Relaxed structures: In2Al3Sb5

Films of In2Al3Sb5 with (11-20) faces were cut to different thicknesses. Each has the bulk's composition, and bare surfaces. Indices refer to the conventional cell of the ordered crystal (R3m). On the cubic axes of the simpler crystal in which Al and In aren't told apart, (11-20) is of the type {110}. The in-plane lattice was held at the bulk's, and all atoms relaxed.

The (11-20) surface of In2Al3Sb5 (R3m), 4.5 Å film, relaxed in PBEsol:
20
Lattice="18.366 0 0 -1.0803 7.6391 0 0 0 15.2272" pbc="T T F"
Sb 16.995 1.266 6.086
Sb 5.133 7.419 6.091
Sb 9.654 2.924 6.273
Sb 2.056 4.428 6.265
Sb 12.821 5.893 6.293
Al 14.747 0.564 7.306
In 7.176 2.109 7.337
In -0.415 3.596 7.336
Al 2.886 6.727 7.323
Al 10.514 5.18 7.387
Al 11.054 1.36 7.84
Al 3.426 2.907 7.904
Al 14.207 4.384 7.921
In 6.635 5.928 7.89
In -0.955 7.415 7.892
Sb 13.361 2.073 8.934
Sb 2.597 0.608 8.963
Sb 9.113 6.744 8.954
Sb 5.673 3.599 9.136
Sb 16.455 5.086 9.141

The (11-20) surface of In2Al3Sb5 (R3m), 6.7 Å film, relaxed in PBEsol:
30
Lattice="18.366 0 0 -1.0803 7.6391 0 0 0 17.4543" pbc="T T F"
Sb 17.195 1.024 6.127
Sb 5.325 7.175 6.131
Sb 9.924 2.699 6.307
Sb 2.272 4.226 6.298
Sb 12.966 5.732 6.312
In 7.23 2.109 6.882
In -0.415 3.618 6.879
Al 14.748 0.56 7.021
Al 2.876 6.712 7.027
Al 10.494 5.179 7.073
In 18.092 0.219 8.727
Sb 2.583 0.621 8.727
Al 10.691 1.778 8.727
Sb 13.38 2.1 8.727
Al 3.014 3.323 8.727
Sb 5.693 3.58 8.727
Al 13.742 4.805 8.727
Sb 16.42 5.089 8.727
In 6.224 6.361 8.727
Sb 9.079 6.736 8.727
Al 14.748 0.56 10.433
Al 10.494 5.179 10.381
Al 2.876 6.712 10.427
In 7.23 2.109 10.572
In -0.415 3.618 10.576
Sb 9.924 2.699 11.147
Sb 12.966 5.732 11.142
Sb 2.272 4.226 11.156
Sb 17.195 1.024 11.328
Sb 5.325 7.175 11.324

The (11-20) surface of In2Al3Sb5 (R3m), 8.9 Å film, relaxed in PBEsol:
40
Lattice="18.366 0 0 -1.0803 7.6391 0 0 0 19.6815" pbc="T T F"
Sb 17.135 1.066 6.019
Sb 5.323 7.201 6.021
Sb 9.891 2.708 6.307
Sb 2.281 4.214 6.297
Sb 13.002 5.721 6.321
In 7.245 2.044 7.025
In -0.364 3.544 7.011
Al 14.786 0.519 7.13
Al 2.965 6.654 7.114
Al 10.58 5.115 7.206
In 18.209 0.117 8.467
In 6.366 6.254 8.483
Al 10.731 1.69 8.631
Al 3.087 3.21 8.639
Al 13.874 4.702 8.636
Sb 2.646 0.537 8.786
Sb 13.399 2.038 8.816
Sb 5.738 3.535 8.842
Sb 16.52 5.035 8.842
Sb 9.165 6.668 8.815
Sb 17.06 1.215 10.839
Sb 5.198 7.355 10.839
Sb 9.705 2.849 10.866
Sb 2.106 4.356 10.896
Sb 12.859 5.858 10.865
Al 14.414 0.882 11.046
Al 10.191 5.51 11.05
Al 2.547 7.029 11.043
In 6.906 2.435 11.199
In 17.668 3.936 11.214
Al 11.12 1.296 12.476
Al 3.505 2.835 12.567
Al 14.246 4.339 12.551
In 6.705 5.863 12.656
In -0.904 7.363 12.671
Sb 2.821 0.394 13.384
Sb 13.542 1.901 13.36
Sb 9.351 6.527 13.375
Sb 5.863 3.382 13.66
Sb 16.595 4.886 13.662
